Magnetic moments of Ba3CoTa2O9 (C2/m)

The starting structure is Materials Project mp-1214485.

Method
VASP relaxed the atoms and the lattice in PBE+U, with PBE PAW potentials (O, Co, Ba_sv_GW, Ta_pv), a 520 eV cutoff, Gaussian smearing of 0.05 eV, U = 3.32 eV on Co d and 5×5×3 k-points along the computed cell's own vectors. r2SCAN was run once at that geometry, with no U, from the same starting spins. The spins are collinear and spin–orbit coupling is left out, so no moment has an orbital part. An atom's moment is the part within a sphere round it, so the atoms' moments needn't add up to the cell's. In a test, such moments on V to Ni lay typically 0.2 to 0.4 μB from measured ordered moments.

Computing times, on virtual CPUs of a shared server
Method | k-points | Work | Runs | Total CPU time
PBE+U (VASP) | 5×5×3 | 1 cell of 15 atoms, relaxed | 8 | 3.2 h
r2SCAN (VASP) | 5×5×3 | 1 cell of 15 atoms, fixed geometry | 1 | 1.7 h
A total includes any relaxation, mostly from another method's geometry, and further runs for band edges, spin states, other properties or references, whose cells and meshes can differ.

The relaxed crystal lies within 0.1 Å of the higher symmetry P-3m1. In a test of crystals so near a higher symmetry, about one in twenty had stopped over 1 meV per atom short of its minimum. The PBE+U formation energy is against the pure elements, each relaxed by the same method but with no U on Co. It includes the fitted corrections of Wang et al. (2021) that the Materials Project uses: −0.687 eV for each O and −1.638 eV for each Co. In a test on known compounds, such values lay typically 0.05 eV per atom from measured enthalpies, and over 0.18 in one case of ten. It doesn't show whether the crystal is stable against other compounds.

Structure
The crystal is monoclinic (C2/m). Its 15-atom cell in JSON:
{"lattice_angstrom": [[5.8182, 0.0, 0.0], [-2.9091, 5.047, 0.0023], [0.0, 0.0032, 7.1605]], "species": ["O", "O", "O", "O", "O", "O", "O", "O", "O", "Co", "Ba", "Ba", "Ba", "Ta", "Ta"], "fractional": [[0.1719, 0.8266, 0.3221], [0.8275, 0.1705, 0.6739], [0.1714, 0.342, 0.3215], [0.8279, 0.6551, 0.6745], [0.6556, 0.8266, 0.3221], [0.3438, 0.1705, 0.6739], [0.4997, 0.9985, 0.998], [0.9997, 0.4985, 0.998], [0.4997, 0.4985, 0.998], [0.9997, 0.9985, 0.498], [0.9997, 0.9985, 0.998], [0.3342, 0.6676, 0.6595], [0.6651, 0.3295, 0.3364], [0.3328, 0.6647, 0.1735], [0.6666, 0.3323, 0.8225]]}

Spin moments in μB, in the same order of atoms:
PBE+U: 0.03 0.03 0.03 0.03 0.03 0.03 0.00 0.00 0.00 2.74 0.00 0.00 0.00 0.02 0.02
r2SCAN: 0.06 0.06 0.04 0.04 0.05 0.05 0.00 0.01 0.01 2.70 0.00 0.00 0.00 0.00 0.00

Results
Property | Method and value
Net spin moment of the 15-atom cell | PBE+U gives 3.00 μB, r2SCAN gives 3.00 μB
Formation energy | PBE+U gives −3.204 eV/atom
Volume | PBE+U gives 14.02 Å³ per atom

In PBE+U the state given has parallel spins, and a gap at the computed k-points. Its spins started with sizes of 4 μB on Co. The crystal was relaxed from a start with parallel spins. No other order was tried, so the true one is left open. While the symmetry was kept, the lowest of these states had partly filled d levels and no gap. So it was relaxed again with no symmetry, which lets the d orbitals fill otherwise. That lowered it by 61 meV per atom, and gave the structure and values here. The orders weren't compared again. Any distortions of under 0.02 Å were then averaged out. The crystal started in the space group P-3m1 and ended in C2/m. That change may belong to this one state at 0 K, and need not be seen in a sample.